Relaxed structures: RbCaVCl6

One point defect at a time was put into RbCaVCl6: Cl vacancy; V interstitial; Rb interstitial. The perfect cell has 27 atoms. Its lattice was held, and the atoms relaxed.

A neutral V interstitial in RbCaVCl6 (P312), 27-atom cell, spin-polarized, relaxed in r2SCAN (VASP):
{"group": "R32", "cell": {"a": 11.648, "c": 21.403}, "sites": [["Ca", "9d", 0, 0.3484, 0], ["Cl", "18f", 0.0848, 0.5543, 0.2676], ["Cl", "18f", 0.0867, 0.5704, 0.9312], ["Cl", "18f", 0.0988, 0.8878, 0.9375], ["Rb", "3b", 0, 0, 0.5], ["Rb", "6c", 0, 0, 0.1784], ["V", "3a", 0, 0, 0], ["V", "9d", 0, 0.6753, 0]]}

A neutral V interstitial in RbCaVCl6 (P312), 27-atom cell, spin-polarized, relaxed in PBEsol (VASP):
{"group": "R32", "cell": {"a": 11.514, "c": 21.302}, "sites": [["Ca", "9d", 0, 0.3501, 0], ["Cl", "18f", 0.0824, 0.5534, 0.2673], ["Cl", "18f", 0.0879, 0.5741, 0.9322], ["Cl", "18f", 0.0974, 0.8884, 0.9385], ["Rb", "3b", 0, 0, 0.5], ["Rb", "6c", 0, 0, 0.1783], ["V", "3a", 0, 0, 0], ["V", "9d", 0, 0.6779, 0]]}

A neutral Rb interstitial in RbCaVCl6 (P312), 27-atom cell, spin-polarized, relaxed in r2SCAN (VASP):
{"group": "R32", "cell": {"a": 11.648, "c": 21.403}, "sites": [["Ca", "3a", 0, 0, 0], ["Ca", "6c", 0, 0, 0.3183], ["Cl", "18f", 0.073, 0.2196, 0.9299], ["Cl", "18f", 0.0904, 0.2398, 0.2617], ["Cl", "18f", 0.102, 0.2234, 0.6085], ["Rb", "3b", 0, 0, 0.5], ["Rb", "9e", 0, 0.6466, 0.5], ["V", "9d", 0, 0.3322, 0]]}

A neutral Rb interstitial in RbCaVCl6 (P312), 27-atom cell, spin-polarized, relaxed in PBEsol (VASP):
{"group": "R32", "cell": {"a": 11.514, "c": 21.302}, "sites": [["Ca", "3a", 0, 0, 0], ["Ca", "6c", 0, 0, 0.3181], ["Cl", "18f", 0.0739, 0.2212, 0.9305], ["Cl", "18f", 0.0925, 0.5185, 0.929], ["Cl", "18f", 0.1002, 0.2237, 0.6087], ["Rb", "3b", 0, 0, 0.5], ["Rb", "9e", 0, 0.645, 0.5], ["V", "9d", 0, 0.3331, 0]]}
